Relaxed structures: CoSi2

The crystal structure of CoSi2 was changed from Cmce to AlB2 type, MoSi2 type or fluorite. The composition was held, and the atoms and the lattice relaxed within each structure's symmetry.

CoSi2 (Cmce), relaxed in PBE (CP2K):
{"group": "Cmce", "cell": {"a": 10.384, "b": 5.374, "c": 5.379}, "sites": [["Co", "8d", 0.1186, 0, 0.5], ["Si", "8e", 0.25, 0.248, 0.25], ["Si", "8f", 0, 0.157, 0.1572]]}

CoSi2 (P6/mmm), spin-polarized, unstable to distortion according to a learned potential, relaxed in PBEsol (GPAW):
{"group": "P6/mmm", "cell": {"a": 4.127, "c": 2.486}, "sites": [["Co", "1a", 0, 0, 0], ["Si", "2d", "1/3", "2/3", 0.5]]}

CoSi2 (I4/mmm), relaxed in PBEsol (GPAW):
{"group": "I4/mmm", "cell": {"a": 3.175, "c": 7.01}, "sites": [["Co", "2a", 0, 0, 0], ["Si", "4e", 0, 0, 0.3349]]}

CoSi2 (I4/mmm), relaxed in PBE (CP2K):
{"group": "I4/mmm", "cell": {"a": 3.191, "c": 7.067}, "sites": [["Co", "2a", 0, 0, 0], ["Si", "4e", 0, 0, 0.3347]]}

CoSi2 (Fm-3m), relaxed in PBEsol (GPAW):
{"group": "Fm-3m", "cell": {"a": 5.327}, "sites": [["Co", "4a", 0, 0, 0], ["Si", "8c", 0.25, 0.25, 0.25]]}
